Crystal record: Ba2SrCaCd (P4/mmm)

Ba2SrCaCd was modelled from Ba2SrCaAg (P4/mmm) by replacing Ag by Cd.

We optimised the atoms and lattice with plane-wave r2SCAN in our DFT code, keeping the symmetry. For comparison we relaxed it with PBEsol (our DFT code).

Computing times, on virtual CPUs of a shared Intel Xeon server
Method | k-points | One run
r2SCAN (our DFT code) | 6×6×6 | 86 s on 1 CPU
PBEsol (our DFT code) | 6×6×6 | 66 s on 1 CPU
r2SCAN-L (VASP) | 6×6×6 | not given
r2SCAN+SOC (our DFT code) | 6×6×6 | 98 s on 2 CPUs
HSE06 (our DFT code) | 5×5×5 | 60 s on 4 CPUs
HISS+SOC (our DFT code) | 5×5×5 | 3.4 min on 12 CPUs
One run is the wall time to compute the 5-atom cell from scratch, at fixed geometry with those k-points, plus any analysis of its bands, orbitals and charges, which differs between methods.

The plasma energy is the unscreened one, from the bands' slopes on the Fermi surface, which was sampled on a fine grid of its own, and not on the k-mesh. It is not the plasmon's energy, which is shifted by transitions between bands. Among metals that have been measured, Drude fits to optical data mostly come within 10% of such values for simple and noble metals. They are up to about 40% lower for transition metals and their compounds, and lower still for strongly correlated ones. The mean over directions is a root mean square. The product ρλ of resistivity and mean free path follows from the Fermi surface alone, which was sampled on a fine grid of its own, and not on the k-mesh. It assumes one mean free path λ for all electrons, and gives neither ρ nor λ by itself. The smaller it is, the less resistivity a thin film's or wire's surfaces add. As a guide to real films it is rough: among metals that have been measured, fits to resistivity against thickness match it for some, and are larger for most, at times tenfold. The mean over directions is a harmonic one.

Property | Method and value
Formation energy (eV/atom) | r2SCAN gives −0.012, PBEsol gives 0.018
Volume per atom (Å³) | r2SCAN gives 55.69, PBEsol gives 52.06
Drude plasma energy (mean over directions), in eV | r2SCAN gives 2.17, PBEsol gives 2.02
Resistivity times mean free path, ρλ (mean over directions), in 10⁻¹⁶ Ω m² | r2SCAN gives 30.2, PBEsol gives 33.7

It has no band gap in r2SCAN. It has none in HSE06 or HISS+SOC either.

At 0 K, PBEsol finds an imaginary vibration in a supercell of 40 atoms, which may only come from too few k-points.

The crystal is tetragonal (P4/mmm). Its primitive cell in extended XYZ format, in Å:
5
Lattice="6.6888 0 0 0 6.6888 0 0 0 6.2236" pbc="T T T"
Ca 3.344 3.344 0
Sr 0 0 0
Cd 3.344 3.344 3.112
Ba 0 3.344 3.112
Ba 3.344 0 3.112